Relaxed structures: CaYZn4

One point defect at a time was put into CaYZn4: Ca vacancy; Y vacancy; Y interstitial. The perfect cell has 24 atoms. Its lattice was held, and the atoms relaxed.

CaYZn4 (Immm), relaxed in r2SCAN+rVV10+SOC:
{"group": "Immm", "cell": {"a": 4.414, "b": 7.211, "c": 7.633}, "sites": [["Ca", "2a", 0, 0, 0], ["Y", "2d", 0, 0.5, 0], ["Zn", "8l", 0, 0.2381, 0.3327]]}

A neutral Ca vacancy in CaYZn4 (Immm), 24-atom cell, relaxed in r2SCAN:
{"group": "Fmmm", "cell": {"a": 8.851, "b": 14.552, "c": 15.318}, "sites": [["Ca", "4b", 0, 0, 0.5], ["Ca", "8f", 0.25, 0.25, 0.25], ["Y", "8d", 0.25, 0, 0.25], ["Y", "8h", 0, 0.2481, 0], ["Zn", "16m", 0, 0.1118, 0.1619], ["Zn", "16m", 0, 0.1136, 0.3331], ["Zn", "32p", 0.2497, 0.1266, 0.0827]]}

A neutral Ca vacancy in CaYZn4 (Immm), 24-atom cell, relaxed in PBEsol:
{"group": "Fmmm", "cell": {"a": 8.802, "b": 14.274, "c": 15.221}, "sites": [["Ca", "4b", 0, 0, 0.5], ["Ca", "8f", 0.25, 0.25, 0.25], ["Y", "8d", 0.25, 0, 0.25], ["Y", "8h", 0, 0.2475, 0], ["Zn", "16m", 0, 0.1099, 0.1615], ["Zn", "16m", 0, 0.1139, 0.3329], ["Zn", "32p", 0.25, 0.1265, 0.4173]]}

A neutral Ca vacancy in CaYZn4 (Immm), 24-atom cell, relaxed in r2SCAN+rVV10+SOC:
{"group": "Fmmm", "cell": {"a": 8.827, "b": 14.422, "c": 15.267}, "sites": [["Ca", "4b", 0, 0, 0.5], ["Ca", "8f", 0.25, 0.25, 0.25], ["Y", "8d", 0.25, 0, 0.25], ["Y", "8h", 0, 0.2476, 0], ["Zn", "16m", 0, 0.1108, 0.1617], ["Zn", "16m", 0, 0.1138, 0.3331], ["Zn", "32p", 0.2497, 0.1258, 0.0826]]}

A neutral Y vacancy in CaYZn4 (Immm), 24-atom cell, relaxed in r2SCAN:
{"group": "Fmmm", "cell": {"a": 8.851, "b": 14.552, "c": 15.318}, "sites": [["Ca", "8d", 0.25, 0, 0.25], ["Ca", "8h", 0, 0.2491, 0], ["Y", "4b", 0, 0, 0.5], ["Y", "8f", 0.25, 0.25, 0.25], ["Zn", "16m", 0, 0.1251, 0.3347], ["Zn", "16m", 0, 0.1361, 0.1682], ["Zn", "32p", 0.2457, 0.1163, 0.0826]]}

A neutral Y vacancy in CaYZn4 (Immm), 24-atom cell, relaxed in PBEsol:
{"group": "Fmmm", "cell": {"a": 8.802, "b": 14.274, "c": 15.221}, "sites": [["Ca", "8d", 0.25, 0, 0.25], ["Ca", "8h", 0, 0.2483, 0], ["Y", "4b", 0, 0, 0.5], ["Y", "8f", 0.25, 0.25, 0.25], ["Zn", "16m", 0, 0.1255, 0.335], ["Zn", "16m", 0, 0.135, 0.1682], ["Zn", "32p", 0.2454, 0.1147, 0.0827]]}

A neutral Y vacancy in CaYZn4 (Immm), 24-atom cell, relaxed in r2SCAN+rVV10+SOC:
{"group": "Fmmm", "cell": {"a": 8.827, "b": 14.422, "c": 15.267}, "sites": [["Ca", "8d", 0.25, 0, 0.25], ["Ca", "8h", 0, 0.2487, 0], ["Y", "4b", 0, 0, 0.5], ["Y", "8f", 0.25, 0.25, 0.25], ["Zn", "16m", 0, 0.1247, 0.3349], ["Zn", "16m", 0, 0.1347, 0.1682], ["Zn", "32p", 0.2449, 0.1146, 0.0825]]}

A neutral Y interstitial in CaYZn4 (Immm), 24-atom cell, relaxed in r2SCAN:
{"group": "Fmmm", "cell": {"a": 8.851, "b": 14.552, "c": 15.318}, "sites": [["Ca", "8c", 0, 0.25, 0.25], ["Ca", "8g", 0.1715, 0, 0], ["Y", "4b", 0, 0, 0.5], ["Y", "8e", 0.25, 0.25, 0], ["Y", "8i", 0, 0, 0.2483], ["Zn", "16m", 0, 0.15, 0.0894], ["Zn", "16m", 0, 0.1611, 0.4108], ["Zn", "32p", 0.2464, 0.1114, 0.3365]]}

A neutral Y interstitial in CaYZn4 (Immm), 24-atom cell, relaxed in PBEsol:
{"group": "Fmmm", "cell": {"a": 8.802, "b": 14.274, "c": 15.221}, "sites": [["Ca", "8c", 0, 0.25, 0.25], ["Ca", "8g", 0.1719, 0, 0], ["Y", "4b", 0, 0, 0.5], ["Y", "8e", 0.25, 0.25, 0], ["Y", "8i", 0, 0, 0.2482], ["Zn", "16m", 0, 0.1498, 0.0893], ["Zn", "16m", 0, 0.1622, 0.4108], ["Zn", "32p", 0.246, 0.1108, 0.3364]]}

A neutral Y interstitial in CaYZn4 (Immm), 24-atom cell, relaxed in r2SCAN+rVV10+SOC:
{"group": "Fmmm", "cell": {"a": 8.827, "b": 14.422, "c": 15.267}, "sites": [["Ca", "8c", 0, 0.25, 0.25], ["Ca", "8g", 0.1721, 0, 0], ["Y", "4b", 0, 0, 0.5], ["Y", "8e", 0.25, 0.25, 0], ["Y", "8i", 0, 0, 0.2484], ["Zn", "16m", 0, 0.1498, 0.0895], ["Zn", "16m", 0, 0.1613, 0.4106], ["Zn", "32p", 0.2465, 0.1119, 0.3364]]}
